Relaxed structures: SnAsSe3

In a sheet of SnAsSe3, one Sn atom in 6 was replaced by Ga or In. All runs used one cell of 30 atoms, in which the atoms and the in-plane lattice relaxed.

A sheet of SnAsSe3, relaxed in PBEsol (VASP):
30
Lattice="-11.8804 0 0 5.9402 -10.2887 0 0 0 16.6681" pbc="T T F"
Se -5.62 -8.472 6.566
Se 1.413 -8.045 6.566
Se -1.733 -7.49 6.566
Se 0.32 -5.043 6.566
Se -4.527 -4.615 6.566
Se -7.674 -4.061 6.566
Se -5.62 -1.613 6.566
Se -10.467 -1.186 6.566
Se -1.733 -0.631 6.566
As -3.96 -6.859 7.104
As 1.98 -3.43 7.104
As -3.96 0 7.104
Sn 3.96 -6.859 7.85
Sn -1.98 -3.43 7.85
Sn -7.92 0 7.85
Sn 0 -6.859 8.818
Sn -5.94 -3.43 8.818
Sn 0 0 8.818
As -3.96 -6.859 9.564
As 1.98 -3.43 9.564
As -3.96 0 9.564
Se -0.247 -9.658 10.102
Se -3.393 -9.103 10.102
Se 3.64 -8.676 10.102
Se -6.187 -6.228 10.102
Se 2.547 -5.674 10.102
Se -2.3 -5.246 10.102
Se -0.247 -2.799 10.102
Se -3.393 -2.244 10.102
Se -8.24 -1.817 10.102

Ga substituting for Sn in a sheet of SnAsSe3, 1 in 6, spin-polarized, relaxed in PBEsol (VASP):
30
Lattice="-11.7831 0 0 5.8915 -10.2044 0 0 0 16.6681" pbc="T T F"
Se -5.661 -8.458 6.614
Se 1.435 -8.002 6.565
Se -1.756 -7.447 6.565
Se 0.32 -4.961 6.565
Se -4.529 -4.544 6.572
Se -7.562 -4.01 6.572
Se -5.583 -1.65 6.572
Se -10.386 -1.073 6.614
Se -1.628 -0.674 6.614
As -3.985 -6.817 7.067
As -9.803 -3.345 7.067
As -3.887 -0.042 7.067
Sn -1.946 -10.196 7.905
Sn 3.911 -6.792 7.905
Sn -1.965 -3.421 7.905
Ga 0 0 8.704
Sn 0 -6.803 8.829
Sn -5.892 -3.401 8.89
As -3.985 -6.854 9.529
As -9.835 -3.326 9.529
As -3.855 -0.024 9.529
Se -3.686 -9.208 9.986
Se 3.926 -8.793 9.986
Se -0.239 -2.408 9.986
Se -0.178 -9.547 10.137
Se 2.466 -5.585 10.137
Se -2.287 -5.276 10.137
Se -6.15 -6.149 10.159
Se -3.383 -2.251 10.159
Se -8.142 -1.804 10.159

In substituting for Sn in a sheet of SnAsSe3, 1 in 6, spin-polarized, relaxed in PBEsol (VASP):
30
Lattice="-11.8357 0 0 5.9179 -10.25 0 0 0 16.6681" pbc="T T F"
Se -5.641 -8.437 6.561
Se 1.423 -8.04 6.567
Se -1.757 -7.462 6.567
Se 0.334 -4.997 6.567
Se -4.541 -4.572 6.584
Se -7.607 -4.032 6.584
Se -5.606 -1.646 6.584
Se -10.404 -1.146 6.561
Se -1.709 -0.667 6.561
As -3.98 -6.835 7.105
As -9.847 -3.386 7.105
As -3.926 -0.029 7.105
Sn -7.902 -6.81 7.853
Sn -1.987 -3.439 7.853
Sn -7.864 -0.001 7.853
Sn 0 -6.833 8.816
In 0 0 8.778
Sn -5.918 -3.417 8.876
As -3.983 -6.866 9.571
As -9.873 -3.367 9.571
As -3.898 -0.016 9.571
Se -3.586 -9.215 10.034
Se 3.856 -8.748 10.034
Se -0.27 -2.537 10.034
Se -0.222 -9.61 10.115
Se -6.192 -6.198 10.128
Se 2.515 -5.637 10.115
Se -2.294 -5.253 10.115
Se -3.372 -2.264 10.128
Se -8.189 -1.788 10.128
